Relaxed structures: Fe3Si

The amount of In in Fe3Si was varied, by putting it in place of one Si atom in cells of 24 and 16 atoms. In each cell the atoms and the lattice relaxed.

Fe3Si (P63/mmc), spin-polarized, relaxed in PBEsol (our DFT code):
{"group": "P6_3/mmc", "cell": {"a": 4.905, "c": 4.058}, "sites": [["Fe", "6h", 0.167, 0.3339, 0.75], ["Si", "2c", "1/3", "2/3", 0.25]]}

Fe3Si (P63/mmc), spin-polarized, relaxed in HISS (our DFT code) (doubtful):
{"group": "P6_3/mmc", "cell": {"a": 5.145, "c": 4.381}, "sites": [["Fe", "6h", 0.1656, 0.3311, 0.75], ["Si", "2c", "1/3", "2/3", 0.25]]}

Fe3Si (P63/mmc), spin-polarized, relaxed in HSE06 (our DFT code) (doubtful):
{"group": "P6_3/mmc", "cell": {"a": 5.137, "c": 4.367}, "sites": [["Fe", "6h", 0.1642, 0.3284, 0.75], ["Si", "2c", "1/3", "2/3", 0.25]]}

In substituting for Si in Fe3Si (P63/mmc), 16.7% In, spin-polarized, relaxed in PBEsol (our DFT code):
{"group": "R32", "cell": {"a": 8.69, "c": 12.332}, "sites": [["Fe", "9d", 0, 0.8345, 0], ["Fe", "9e", 0, 0.4974, 0.5], ["Fe", "18f", 0.0021, 0.8273, 0.6718], ["Fe", "18f", 0.009, 0.5077, 0.8312], ["In", "3b", 0, 0, 0.5], ["Si", "6c", 0, 0, 0.1656], ["Si", "9d", 0, 0.3365, 0]]}

In substituting for Si in Fe3Si (P63/mmc), 16.7% In, spin-polarized, relaxed in r2SCAN (VASP) (doubtful):
{"group": "R32", "cell": {"a": 8.882, "c": 12.568}, "sites": [["Fe", "9d", 0, 0.8334, 0], ["Fe", "9e", 0, 0.4979, 0.5], ["Fe", "18f", 0.0026, 0.8261, 0.6723], ["Fe", "18f", 0.0088, 0.5093, 0.8318], ["In", "3b", 0, 0, 0.5], ["Si", "6c", 0, 0, 0.1643], ["Si", "9d", 0, 0.3362, 0]]}

In substituting for Si in Fe3Si (P63/mmc), 16.7% In, spin-polarized, relaxed in HISS (our DFT code) (doubtful):
{"group": "R32", "cell": {"a": 9.194, "c": 12.782}, "sites": [["Fe", "9d", 0, 0.8317, 0], ["Fe", "9e", 0, 0.4877, 0.5], ["Fe", "18f", 0.0032, 0.831, 0.6739], ["Fe", "18f", 0.012, 0.5136, 0.8322], ["In", "3b", 0, 0, 0.5], ["Si", "6c", 0, 0, 0.1633], ["Si", "9d", 0, 0.3359, 0]]}

In substituting for Si in Fe3Si (P63/mmc), 16.7% In, spin-polarized, relaxed in HSE06 (our DFT code) (doubtful):
{"group": "R32", "cell": {"a": 9.112, "c": 12.717}, "sites": [["Fe", "9d", 0, 0.8255, 0], ["Fe", "9e", 0, 0.4867, 0.5], ["Fe", "18f", 0.0074, 0.8313, 0.6761], ["Fe", "18f", 0.0121, 0.5159, 0.834], ["In", "3b", 0, 0, 0.5], ["Si", "6c", 0, 0, 0.1612], ["Si", "9d", 0, 0.3384, 0]]}

In substituting for Si in Fe3Si (P63/mmc), 25% In, spin-polarized, relaxed in PBEsol (our DFT code):
{"group": "P-6m2", "cell": {"a": 5.066, "c": 8.229}, "sites": [["Fe", "3j", 0.5044, 0.0088, 0], ["Fe", "3k", 0.0021, 0.501, 0.5], ["Fe", "6n", 0.3455, 0.1728, 0.2589], ["In", "1a", 0, 0, 0], ["Si", "1b", 0, 0, 0.5], ["Si", "2h", "1/3", "2/3", 0.2454]]}

In substituting for Si in Fe3Si (P63/mmc), 25% In, spin-polarized, relaxed in r2SCAN (VASP):
{"group": "P-6m2", "cell": {"a": 5.172, "c": 8.406}, "sites": [["Fe", "3j", 0.5053, 0.0106, 0], ["Fe", "3k", 0.0008, 0.5004, 0.5], ["Fe", "6n", 0.3487, 0.1743, 0.2586], ["In", "1a", 0, 0, 0], ["Si", "1b", 0, 0, 0.5], ["Si", "2h", "1/3", "2/3", 0.2449]]}

In substituting for Si in Fe3Si (P63/mmc), 25% In, spin-polarized, relaxed in HISS (our DFT code) (doubtful):
{"group": "P-6m2", "cell": {"a": 5.381, "c": 8.399}, "sites": [["Fe", "3j", 0.5114, 0.0227, 0], ["Fe", "3k", 0.0021, 0.5011, 0.5], ["Fe", "6n", 0.3487, 0.1743, 0.2596], ["In", "1a", 0, 0, 0], ["Si", "1b", 0, 0, 0.5], ["Si", "2h", "1/3", "2/3", 0.2445]]}

In substituting for Si in Fe3Si (P63/mmc), 25% In, spin-polarized, relaxed in HSE06 (our DFT code) (doubtful):
{"group": "P-6m2", "cell": {"a": 5.301, "c": 8.436}, "sites": [["Fe", "3j", 0.5066, 0.0132, 0], ["Fe", "3k", 0.0001, 0.5, 0.5], ["Fe", "6n", 0.353, 0.1765, 0.2584], ["In", "1a", 0, 0, 0], ["Si", "1b", 0, 0, 0.5], ["Si", "2h", "1/3", "2/3", 0.2444]]}
